Relaxed structures: Mg2Ag2In

Films of Mg2Ag2In with (100) faces were cut to different thicknesses. Each has the bulk's composition, and bare surfaces. Indices refer to the conventional cell of the ordered crystal (P4/mbm). The in-plane lattice was held at the bulk's, and all atoms relaxed.

Mg2Ag2In (P4/mbm), relaxed in r2SCAN+SOC:
{"group": "P4/mbm", "cell": {"a": 7.559, "c": 3.454}, "sites": [["Ag", "4h", 0.1353, 0.3647, 0.5], ["In", "2b", 0, 0, 0.5], ["Mg", "4g", 0.1602, 0.6602, 0]]}

The (100) surface of Mg2Ag2In (P4/mbm), 3.8 Å film, relaxed in r2SCAN:
5
Lattice="7.5627 0 0 0 3.4559 0 0 0 15.4182" pbc="T T F"
Ag 2.817 1.728 6.566
Mg 5.156 0 6.728
In 0 1.728 7.709
Mg 2.406 0 8.69
Ag 4.746 1.728 8.852

The (100) surface of Mg2Ag2In (P4/mbm), 3.8 Å film, relaxed in PBEsol:
5
Lattice="7.5215 0 0 0 3.436 0 0 0 15.4182" pbc="T T F"
Ag 2.739 1.718 6.637
Mg 5.068 0 6.662
In 0 1.718 7.709
Mg 2.453 0 8.756
Ag 4.783 1.718 8.781

The (100) surface of Mg2Ag2In (P4/mbm), 3.8 Å film, relaxed in r2SCAN+SOC:
5
Lattice="7.5588 0 0 0 3.4547 0 0 0 15.4182" pbc="T T F"
Ag 2.816 1.727 6.568
Mg 5.153 0 6.73
In 0 1.727 7.709
Mg 2.405 0 8.689
Ag 4.743 1.727 8.851

The (100) surface of Mg2Ag2In (P4/mbm), 7.5 Å film, relaxed in r2SCAN:
10
Lattice="7.5627 0 0 0 3.4559 0 0 0 19.1789" pbc="T T F"
Mg 5.088 0 6.614
Ag 2.757 1.728 6.702
In 0.012 1.728 7.591
Ag 4.752 1.728 8.757
Mg 2.516 0 8.93
Mg 6.298 0 10.249
Ag 0.971 1.728 10.422
In 3.793 1.728 11.588
Ag 6.538 1.728 12.477
Mg 1.307 0 12.565

The (100) surface of Mg2Ag2In (P4/mbm), 7.5 Å film, relaxed in PBEsol:
10
Lattice="7.5215 0 0 0 3.436 0 0 0 19.1789" pbc="T T F"
Mg 5.016 0 6.583
Ag 2.72 1.718 6.73
In 0.02 1.718 7.615
Ag 4.756 1.718 8.733
Mg 2.53 0 8.944
Mg 6.29 0 10.235
Ag 0.996 1.718 10.446
In 3.781 1.718 11.564
Ag 6.481 1.718 12.448
Mg 1.255 0 12.596

The (100) surface of Mg2Ag2In (P4/mbm), 7.5 Å film, relaxed in r2SCAN+SOC:
10
Lattice="7.5588 0 0 0 3.4547 0 0 0 19.1789" pbc="T T F"
Mg 5.085 0 6.612
Ag 2.754 1.727 6.703
In 0.011 1.727 7.593
Ag 4.751 1.727 8.755
Mg 2.516 0 8.931
Mg 6.295 0 10.248
Ag 0.972 1.727 10.424
In 3.791 1.727 11.585
Ag 6.533 1.727 12.475
Mg 1.306 0 12.567

The (100) surface of Mg2Ag2In (P4/mbm), 11.3 Å film, relaxed in r2SCAN:
15
Lattice="7.5627 0 0 0 3.4559 0 0 0 22.9395" pbc="T T F"
Mg 5.249 0 6.634
Ag 2.895 1.728 6.649
In 0.159 1.728 7.612
Ag 4.844 1.728 8.741
Mg 2.559 0 8.869
Mg 6.458 0 10.167
Ag 1.083 1.728 10.505
In 3.781 1.728 11.47
Ag 6.479 1.728 12.435
Mg 1.105 0 12.773
Mg 5.003 0 14.071
Ag 2.719 1.728 14.199
In 7.403 1.728 15.328
Mg 2.313 0 16.305
Ag 4.668 1.728 16.29

The (100) surface of Mg2Ag2In (P4/mbm), 11.3 Å film, relaxed in PBEsol:
15
Lattice="7.5215 0 0 0 3.436 0 0 0 22.9395" pbc="T T F"
Mg 5.144 0 6.607
Ag 2.823 1.718 6.7
In 0.13 1.718 7.639
Ag 4.833 1.718 8.721
Mg 2.563 0 8.906
Mg 6.386 0 10.201
Ag 1.058 1.718 10.494
In 3.761 1.718 11.47
Ag 6.464 1.718 12.446
Mg 1.136 0 12.738
Mg 4.958 0 14.033
Ag 2.688 1.718 14.218
In 7.391 1.718 15.3
Ag 4.699 1.718 16.24
Mg 2.378 0 16.333

The (100) surface of Mg2Ag2In (P4/mbm), 11.3 Å film, relaxed in r2SCAN+SOC:
15
Lattice="7.5588 0 0 0 3.4547 0 0 0 22.9395" pbc="T T F"
Mg 5.248 0 6.631
Ag 2.894 1.727 6.65
In 0.161 1.727 7.613
Ag 4.843 1.727 8.739
Mg 2.56 0 8.87
Mg 6.454 0 10.167
Ag 1.083 1.727 10.505
In 3.779 1.727 11.47
Ag 6.476 1.727 12.434
Mg 1.104 0 12.772
Mg 4.999 0 14.07
Ag 2.716 1.727 14.201
In 7.398 1.727 15.327
Mg 2.311 0 16.308
Ag 4.664 1.727 16.29
